Crystal record: TaFeNiAl (F-43m)

TaFeNiAl was derived from TaFeIrAl (F-43m) by replacing Ir by Ni.

Our DFT code relaxed the cell in r2SCAN, with our DFT code's soft PAW datasets, plane waves to 500 eV, Gaussian smearing of 0.1 eV. That geometry also served for LDA+SOC (VASP). A copy was also relaxed with the hybrid HSE06 (our DFT code) and PBEsol (our DFT code).

Computing times, on virtual CPUs of a shared AMD EPYC server
Method | k-points | One run
r2SCAN (our DFT code) | 10×10×10 | 40 s on 1 CPU
PBEsol (our DFT code) | 10×10×10 | 20 s on 1 CPU
LDA+SOC (VASP) | 10×10×10 | not given
mBEEF (VASP) | 10×10×10 | not given
revTPSS (VASP) | 10×10×10 | not given
HSE06 (our DFT code) | 8×8×8 | 41 s on 4 CPUs
RPA@PBEsol (VASP) | n/a | not given
PBEsol+DMFT (w2dynamics) | 18×18×18 | not given
One run is the wall time to compute the 4-atom cell from scratch, at fixed geometry with those k-points, plus any analysis of its bands, orbitals and charges, which differs between methods. The RPA's time for a cell covers about twenty starts of its program, on the primitive cell and several k-meshes, which count as one run. DMFT's k-points and times are for primitive cells, which can have fewer atoms, and one run covers its bands and all the iterations of its loop.

r2SCAN tends to overstate a metal's moments. HSE06 tends to make a metal's bands too wide and its moments too large, so a GGA is often nearer to measurement. The density of states is a broadened average over interpolated bands, and can be 20% or more from the value at the Fermi level itself. Bulk TaFeNiAl was computed with parallel spins. At its relaxed geometry under PBEsol, one antiparallel start ends within 15 meV per magnetic atom, so the true order is left open. That test may not hold for r2SCAN, which finds much larger moments.

Property | r2SCAN | HSE06 | PBEsol | LDA+SOC
Formation energy (eV/atom) | −0.367 | −0.329 | −0.394 | n/a
Spin moment per atom (μB) | 0.50 | 0.50 | 0.26 | 0.00
Volume per atom (Å³) | 13.16 | 13.20 | 12.86 | n/a
Bulk modulus (GPa) | n/a | 194 | 187 | n/a
Density of states at E_F (states/eV per atom) | 0.23 | 0.13 | 0.92 | 0.96
Shear modulus (GPa) | n/a | 111 | 67 | n/a
Debye temperature from elasticity (K) | n/a | 464 | 362 | n/a

It has no band gap in r2SCAN, and the states at the Fermi level are mainly Ta d, Ni d and Fe d. It has none in HSE06 either. Dynamical mean-field theory (PBEsol+DMFT in w2dynamics; U = 6.6 eV and J = 0.82 eV on Fe d; U = 8.5 eV and J = 0.93 eV on Ni d) describes the paramagnet at 600 K. Such results depend on U and J. The paramagnet is a Fermi liquid. It has a mass enhancement of 1.7 and no large unscreened d moment.

At 0 K, r2SCAN finds no imaginary vibration at the zone centre. The RPA's numerical error is about 5 meV per atom in a crystal with a clear gap and 15 in one without (40 in a magnetic metal), or at times three times that, so it doesn't resolve smaller differences. Its formation energies count from magnetic elements whose own energies can be 0.1 to 0.2 eV per atom off. In RPA@PBEsol (VASP), at the r2SCAN geometry and so with some strain energy, this crystal's formation energy from the elements is −0.333 eV/atom.

data_TaFeNiAl
_symmetry_space_group_name_H-M 'F-43m'
_symmetry_Int_Tables_number 216
_cell_length_a 5.949
_cell_length_b 5.949
_cell_length_c 5.949
_cell_angle_alpha 90
_cell_angle_beta 90
_cell_angle_gamma 90
loop_
_atom_site_label
_atom_site_fract_x
_atom_site_fract_y
_atom_site_fract_z
Al1 0 0 0.5
Fe1 0.25 0.25 0.25
Ta1 0 0 0
Ni1 0.25 0.25 0.75